Relaxed structures: MgPo

In MgPo, every Po atom was replaced by S, Se or Te. Each began in the structure of MgPo, and the atoms and the lattice relaxed within its symmetry.

MgPo (F-43m), relaxed in LDA (our DFT code):
{"group": "F-43m", "cell": {"a": 6.56}, "sites": [["Mg", "4a", 0, 0, 0], ["Po", "4c", 0.25, 0.25, 0.25]]}

MgPo (F-43m), relaxed in SOGGA11 (VASP):
{"group": "F-43m", "cell": {"a": 6.803}, "sites": [["Mg", "4a", 0, 0, 0], ["Po", "4c", 0.25, 0.25, 0.25]]}

MgPo (F-43m), relaxed in rSCAN (VASP):
{"group": "F-43m", "cell": {"a": 6.656}, "sites": [["Mg", "4a", 0, 0, 0], ["Po", "4c", 0.25, 0.25, 0.25]]}

MgS (F-43m), relaxed in SOGGA11 (VASP):
{"group": "F-43m", "cell": {"a": 5.734}, "sites": [["Mg", "4a", 0, 0, 0], ["S", "4c", 0.25, 0.25, 0.25]]}

MgS (F-43m), relaxed in rSCAN (VASP):
{"group": "F-43m", "cell": {"a": 5.646}, "sites": [["Mg", "4a", 0, 0, 0], ["S", "4c", 0.25, 0.25, 0.25]]}

MgSe (F-43m), relaxed in SOGGA11 (VASP):
{"group": "F-43m", "cell": {"a": 6.083}, "sites": [["Mg", "4a", 0, 0, 0], ["Se", "4c", 0.25, 0.25, 0.25]]}

MgTe (F-43m), relaxed in SOGGA11 (VASP):
{"group": "F-43m", "cell": {"a": 6.611}, "sites": [["Mg", "4a", 0, 0, 0], ["Te", "4c", 0.25, 0.25, 0.25]]}

MgTe (F-43m), relaxed in rSCAN (VASP):
{"group": "F-43m", "cell": {"a": 6.463}, "sites": [["Mg", "4a", 0, 0, 0], ["Te", "4c", 0.25, 0.25, 0.25]]}

MgSe (F-43m), held on the lattice of MgPo, relaxed in r2SCAN (our DFT code):
{"group": "F-43m", "cell": {"a": 6.657}, "sites": [["Mg", "4a", 0, 0, 0], ["Se", "4c", 0.25, 0.25, 0.25]]}

MgSe (F-43m), held on the lattice of MgPo, relaxed in PBEsol (VASP):
{"group": "F-43m", "cell": {"a": 6.627}, "sites": [["Mg", "4a", 0, 0, 0], ["Se", "4c", 0.25, 0.25, 0.25]]}

MgSe (F-43m), held on the lattice of MgPo, relaxed in SOGGA11 (VASP):
{"group": "F-43m", "cell": {"a": 6.802}, "sites": [["Mg", "4a", 0, 0, 0], ["Se", "4c", 0.25, 0.25, 0.25]]}

MgSe (F-43m), held on the lattice of MgPo, relaxed in rSCAN (VASP):
{"group": "F-43m", "cell": {"a": 6.655}, "sites": [["Mg", "4a", 0, 0, 0], ["Se", "4c", 0.25, 0.25, 0.25]]}

MgSe (F-43m), held on the lattice of MgPo, relaxed in HSE06 (VASP):
{"group": "F-43m", "cell": {"a": 6.65}, "sites": [["Mg", "4a", 0, 0, 0], ["Se", "4c", 0.25, 0.25, 0.25]]}
